Crystal record: Ti3NbCo12 (Cmmm)

The starting structure is that of TiCo3 (Pm-3m), with 1/4 of the Ti replaced by Nb in one ordered arrangement.

VASP relaxed the cell in PBEsol, with PBE PAW potentials (Ti_sv, Co, Nb_sv), a 450 eV cutoff, Gaussian smearing of 0.1 eV. A copy was also relaxed with the machine-learned potential PET-OMat-S.

Computing times, on virtual CPUs of a shared server
Method | k-points | One run
PBEsol (VASP) | 5×5×6 | 3 min on 4 CPUs
TPSS (VASP) | 5×5×6 | 5.3 min on 16 CPUs
PET-OMat-S | n/a | under 1 s on 1 CPU
One run is the wall time to compute the 16-atom cell from scratch, at fixed geometry with those k-points, plus any analysis of its bands, orbitals and charges, which differs between methods.

The density of states is a broadened average over interpolated bands, and can be 20% or more from the value at the Fermi level itself. The properties listed below are for a state with no moment on Co.

The crystal is orthorhombic (Cmmm). Its primitive cell in fractional coordinates:
a, b, c = 6.128, 6.128, 5.003 Å; α, β, γ = 90°, 90°, 109.53°
Ti 0.7479 0.2521 0
Ti 0.2521 0.7479 0
Ti 0 0 0.5
Co 0.8784 0.6267 0.2482
Co 0.1216 0.3733 0.2482
Co 0.7514 0.2486 0.5
Co 0.3733 0.1216 0.2482
Co 0.6267 0.8784 0.2482
Co 0.2486 0.7514 0.5
Co 0.1216 0.3733 0.7518
Co 0.3733 0.1216 0.7518
Co 0 0 0
Co 0.6267 0.8784 0.7518
Co 0.8784 0.6267 0.7518
Co 0.5 0.5 0
Nb 0.5 0.5 0.5

Formation energy (eV/atom): PBEsol gives −0.275, PET-OMat-S gives −0.239
Volume per atom (Å³): PBEsol gives 11.07, PET-OMat-S gives 11.59
Bulk modulus (GPa): PET-OMat-S gives 186
Density of states within 0.4 eV of E_F (states/eV per atom): PBEsol gives 1.26

It has no band gap in PBEsol, and the states at the Fermi level are mainly Co d.

At 0 K, PET-OMat-S finds no imaginary vibration in a supercell of 32 atoms.